Computed properties of LiGa2 (Fm-3m)

This crystal was built from AuGa2 (Fm-3m) by replacing Au by Li.

The geometry is from PBE (Quantum ESPRESSO, 70 Ry cutoff) under symmetry constraints. Values from the machine-learned potential PET-OMAD-S follow a separate relaxation.

Computing times, on virtual CPUs of a shared server
Method | k-points | One run
PBE (Quantum ESPRESSO) | 11×11×11 | 59 s on 1 CPU
r2SCAN+D3(BJ) (GPAW) | 11×11×11 | not given
PET-OMAD-S | n/a | under 1 s on 1 CPU
One run is the wall time to compute the 3-atom cell from scratch, at fixed geometry with those k-points, plus any analysis of its bands, orbitals and charges, which differs between methods.

The plasma energy is the unscreened one, from the bands' slopes on the Fermi surface, which was sampled on a fine grid of its own, and not on the k-mesh. It is not the plasmon's energy, which is shifted by transitions between bands. Among metals that have been measured, Drude fits to optical data mostly come within 10% of such values for simple and noble metals. They are up to about 40% lower for transition metals and their compounds, and lower still for strongly correlated ones. The product ρλ of resistivity and mean free path follows from the Fermi surface alone, which was sampled on a fine grid of its own, and not on the k-mesh. It assumes one mean free path λ for all electrons, and gives neither ρ nor λ by itself. The smaller it is, the less resistivity a thin film's or wire's surfaces add. As a guide to real films it is rough: among metals that have been measured, fits to resistivity against thickness match it for some, and are larger for most, at times tenfold.

data_LiGa2
_symmetry_space_group_name_H-M 'Fm-3m'
_symmetry_Int_Tables_number 225
_cell_length_a 5.994
_cell_length_b 5.994
_cell_length_c 5.994
_cell_angle_alpha 90
_cell_angle_beta 90
_cell_angle_gamma 90
loop_
_atom_site_label
_atom_site_fract_x
_atom_site_fract_y
_atom_site_fract_z
Ga1 0.25 0.25 0.25
Li1 0 0 0

At 0 K, PBE finds no imaginary vibration at the zone centre, though PET-OMAD-S finds almost no stiffness against one strain.

Formation energy (eV/atom): PBE gives −0.028, PET-OMAD-S gives −0.009
Volume per atom (Å³): PBE gives 17.95, PET-OMAD-S gives 16.68
Drude plasma energy (mean over directions), in eV: PBE gives 9.10
Resistivity times mean free path, ρλ (mean over directions), in 10⁻¹⁶ Ω m²: PBE gives 7.32

It has no band gap in PBE, and the states at the Fermi level are mainly Ga p. Local-orbital RPBE in the program SIESTA disagrees on the volume per atom, giving 19.42 Å³.